Relaxed structures: As

In a sheet of strained As, one As atom in 32 was replaced by Se or Te. All runs used one cell of 32 atoms, in which the atoms relaxed at a fixed lattice.

A sheet of As, under +2% of biaxial strain in its plane, relaxed in LDA (GPAW):
32
Lattice="-7.5846 8.6959 0 -7.5846 -8.6959 0 0 0 15.3448" pbc="T T F"
As -7.585 -6.78 6.482
As -9.481 -4.09 6.482
As -5.688 -4.09 6.482
As -11.377 -2.432 6.482
As -7.585 -2.432 6.482
As -3.792 -2.432 6.482
As -13.273 0.258 6.482
As -9.481 0.258 6.482
As -5.688 0.258 6.482
As -1.896 0.258 6.482
As -11.377 1.916 6.482
As -7.585 1.916 6.482
As -3.792 1.916 6.482
As -9.481 4.606 6.482
As -5.688 4.606 6.482
As -7.585 6.264 6.482
As -7.585 -6.264 8.862
As -9.481 -4.606 8.862
As -5.688 -4.606 8.862
As -11.377 -1.916 8.862
As -7.585 -1.916 8.862
As -3.792 -1.916 8.862
As -13.273 -0.258 8.862
As -9.481 -0.258 8.862
As -5.688 -0.258 8.862
As -1.896 -0.258 8.862
As -11.377 2.432 8.862
As -7.585 2.432 8.862
As -3.792 2.432 8.862
As -9.481 4.09 8.862
As -5.688 4.09 8.862
As -7.585 6.78 8.862

Se substituting for As in a sheet of As, under +2% of biaxial strain in its plane, 1 in 32, spin-polarized, relaxed in LDA (GPAW):
32
Lattice="-7.5846 8.6959 0 -7.5846 -8.6959 0 0 0 15.3448" pbc="T T F"
As -7.643 -6.693 6.42
Se -13.273 0.447 6.388
As -7.586 1.892 6.437
As -3.791 1.892 6.437
As -11.318 2.003 6.42
As -9.486 -4.087 6.506
As -5.688 -4.068 6.5
As -11.394 -2.458 6.471
As -7.597 -2.42 6.466
As -3.779 -2.42 6.466
As -9.499 0.24 6.49
As -5.688 0.235 6.499
As -1.878 0.24 6.49
As -9.476 4.609 6.506
As -5.688 4.577 6.521
As -7.567 6.238 6.471
As -7.572 -6.268 8.843
As -11.389 2.428 8.843
As -7.591 2.397 8.831
As -3.786 2.397 8.831
As -9.485 -4.637 8.899
As -5.688 -4.596 8.888
As -11.399 -1.932 8.879
As -7.6 -1.904 8.854
As -3.777 -1.904 8.854
As -13.273 -0.33 8.947
As -5.688 -0.257 8.892
As -9.51 -0.248 8.889
As -1.867 -0.248 8.889
As -9.476 4.059 8.899
As -5.688 4.051 8.911
As -7.563 6.763 8.879

Te substituting for As in a sheet of As, under +2% of biaxial strain in its plane, 1 in 32, spin-polarized, relaxed in LDA (GPAW):
32
Lattice="-7.5846 8.6959 0 -7.5846 -8.6959 0 0 0 15.3448" pbc="T T F"
Te -13.273 0.289 6.184
As -7.727 -6.689 6.393
As -11.234 2.007 6.393
As -9.492 -4.076 6.515
As -5.688 -4.093 6.493
As -11.389 -2.433 6.508
As -7.586 -2.435 6.476
As -3.791 -2.435 6.476
As -9.441 0.247 6.484
As -5.688 0.24 6.515
As -1.936 0.247 6.484
As -7.558 1.906 6.465
As -3.819 1.906 6.465
As -9.47 4.62 6.515
As -5.688 4.612 6.518
As -7.572 6.262 6.508
As -7.582 -6.306 8.816
As -11.38 2.39 8.816
As -9.478 -4.638 8.903
As -5.688 -4.645 8.871
As -11.391 -1.899 8.912
As -7.593 -1.913 8.865
As -3.784 -1.913 8.865
As -13.273 -0.282 8.948
As -5.688 -0.266 8.906
As -9.487 -0.245 8.889
As -1.89 -0.245 8.889
As -7.575 2.423 8.859
As -3.801 2.423 8.859
As -9.484 4.058 8.903
As -5.688 4.086 8.912
As -7.571 6.797 8.912
